YMnNbO6 (P312)

The starting structure is that of LaTiTaO6 (C2), with Ti replaced by Mn, Ta replaced by Nb, and La replaced by Y.

VASP relaxed the atoms and the lattice in PBE+U, with PBE PAW potentials (O, Mn_pv, Y_sv, Nb_pv), a 520 eV cutoff, Gaussian smearing of 0.05 eV, U = 3.9 eV on Mn d and 4×4×5 k-points along the computed cell's own vectors. r2SCAN was run once at that geometry, with no U, from the same starting spins. The spins are collinear and spin–orbit coupling is left out, so no moment has an orbital part. An atom's moment is the part within a sphere round it, so the atoms' moments needn't add up to the cell's. In a test, such moments on V to Ni lay typically 0.2 to 0.4 μB from measured ordered moments. In a test, a search of spin orders like the one below ended with antiparallel spins for three in four known antiferromagnets, and with parallel ones for seven in eight ferromagnets.

Computing times, on virtual CPUs of a shared server
Method | k-points | Work | Runs | Total CPU time
PBE+U (VASP) | 4×4×5 | 1 cell of 18 atoms, relaxed | 3 | 56 min
r2SCAN (VASP) | 4×4×5 | 1 cell of 18 atoms, fixed geometry | 1 | 42 min
A total includes any relaxation, mostly from another method's geometry, and further runs for band edges, spin states, other properties or references, whose cells and meshes can differ.

The PBE+U formation energy is against the pure elements, each relaxed by the same method but with no U on Mn. It includes the fitted corrections of Wang et al. (2021) that the Materials Project uses: −0.687 eV for each O and −1.668 eV for each Mn. In a test on known compounds, such values lay typically 0.05 eV per atom from measured enthalpies, and over 0.18 in one case of ten. It doesn't show whether the crystal is stable against other compounds.

The crystal is trigonal (P312). Its 18-atom cell in extended XYZ format, in Å:
18
Lattice="5.5417 -4.454 -0.1173 5.5417 4.454 -0.1173 -2.2891 0 4.6056" pbc="T T T"
O 6.453 -2.174 1.136
O 2.342 -2.174 3.235
O 3.486 2.28 0.932
O 5.308 2.28 3.439
O -0.307 0.595 3.703
O 9.101 0.595 0.667
O 7.997 -0.647 2.888
O 0.797 -0.647 1.483
O 3.6 -0.647 0.703
O 5.194 -0.647 3.668
O 6.379 0.595 1.283
O 2.415 0.595 3.088
Mn 1.054 -0.742 3.396
Mn 7.74 -0.742 0.975
Y 4.397 -2.227 2.185
Y 5.542 2.227 -0.117
Nb 6.596 0.742 3.278
Nb 2.199 0.742 1.093

Spin moments in μB, in the same order of atoms:
PBE+U: −0.02 −0.02 −0.02 −0.02 −0.02 −0.02 −0.02 −0.02 −0.02 −0.02 −0.02 −0.02 3.06 3.06 0.01 0.01 0.03 0.03
r2SCAN: 0.01 0.01 0.01 0.01 0.01 0.01 0.01 0.01 0.01 0.01 0.01 0.01 2.86 2.86 0.02 0.02 0.02 0.02

Net spin moment of the 18-atom cell: PBE+U gives 6.00 μB, r2SCAN gives 6.00 μB
Formation energy: PBE+U gives −2.945 eV/atom
Volume: PBE+U gives 12.50 Å³ per atom

In PBE+U the state given has parallel spins, and a gap at the computed k-points. Its spins started with sizes of 5 μB on Mn and 0.6 μB on Nb. The crystal was first relaxed from a start with parallel spins, and one other pattern of signs was then tried at that geometry. The first state is the one given. The other had antiparallel spins that cancel, and lay 2 meV per atom of Mn above it. So small a difference leaves the true order open. The relaxation kept the symmetry of the atoms and their starting spins. Any distortions of under 0.02 Å were then averaged out. The crystal started in the space group C2 and ended in P312.